CdPbAsSb (I212121)

This crystal was modelled from CdSnAsSb (I212121) by replacing Sn by Pb.

Method
VASP relaxed the cell in r2SCAN, with PBE PAW potentials (As, Cd, Sb, Pb_d), a 450 eV cutoff, Gaussian smearing of 0.1 eV. A copy was also relaxed with PBEsol (VASP) and the machine-learned potential PET-MAD-S 1.6.

Computing times, on virtual CPUs of a shared Intel Xeon server
Method | k-points | One run
r2SCAN (VASP) | 9×9×9 | not given
r2SCAN (GPAW) | 9×9×9 | 18 min on 8 CPUs
PBEsol (VASP) | 9×9×9 | not given
TM (VASP) | 9×9×9 | not given
revTPSS (VASP) | 9×9×9 | not given
HSE06 (VASP) | 5×5×5 | not given
PET-MAD-S 1.6 | n/a | under 1 s on 1 CPU
One run is the wall time to compute the 8-atom cell from scratch, at fixed geometry with those k-points, plus any analysis of its bands, orbitals and charges, which differs between methods.

The density of states is a broadened average over interpolated bands, and can be 20% or more from the value at the Fermi level itself.

Structure
The crystal is orthorhombic (I212121). Its primitive cell in fractional coordinates:
a, b, c = 7.886, 7.886, 7.886 Å; α, β, γ = 132.23°, 131.7°, 70.29°
As 0.5019 0.25 0.7519
As 0.9981 0.75 0.7481
Cd 0.8609 0.1109 0.75
Cd 0.6391 0.3891 0.25
Pb 0.3708 0.6208 0.75
Pb 0.1292 0.8792 0.25
Sb 0.75 0.0219 0.2719
Sb 0.25 0.4781 0.2281

Properties
Method | Formation energy (eV/atom) | Volume per atom (Å³) | Bulk modulus (GPa) | Density of states within 0.4 eV of E_F (states/eV per atom)
r2SCAN | −0.023 | 33.21 | n/a | 0.15
PBEsol | 0.109 | 32.55 | n/a | 0.20
PET-MAD-S 1.6 | −0.012 | 33.04 | 42 | n/a

It has no band gap in r2SCAN, and the states at the Fermi level are mainly Sb p and As p.

Stability
At 0 K, PET-MAD-S 1.6 finds no imaginary vibration in a supercell of 64 atoms.